Relaxed structures: AgCuAl4

In AgCuAl4, every Ag atom was replaced by Ni or Pd. Each began in the structure of AgCuAl4, and the atoms and the lattice relaxed within its symmetry.

AgCuAl4 (P4/mmm), unstable to distortion according to a learned potential, relaxed in PBE (GPAW):
{"group": "P4/mmm", "cell": {"a": 4.149, "c": 6.263}, "sites": [["Ag", "1b", 0, 0, 0.5], ["Al", "4i", 0, 0.5, 0.2276], ["Cu", "1a", 0, 0, 0]]}

NiCuAl4 (P4/mmm), held on the lattice of AgCuAl4, relaxed in PBE (GPAW):
{"group": "P4/mmm", "cell": {"a": 4.149, "c": 6.263}, "sites": [["Al", "4i", 0, 0.5, 0.2666], ["Cu", "1a", 0, 0, 0], ["Ni", "1b", 0, 0, 0.5]]}
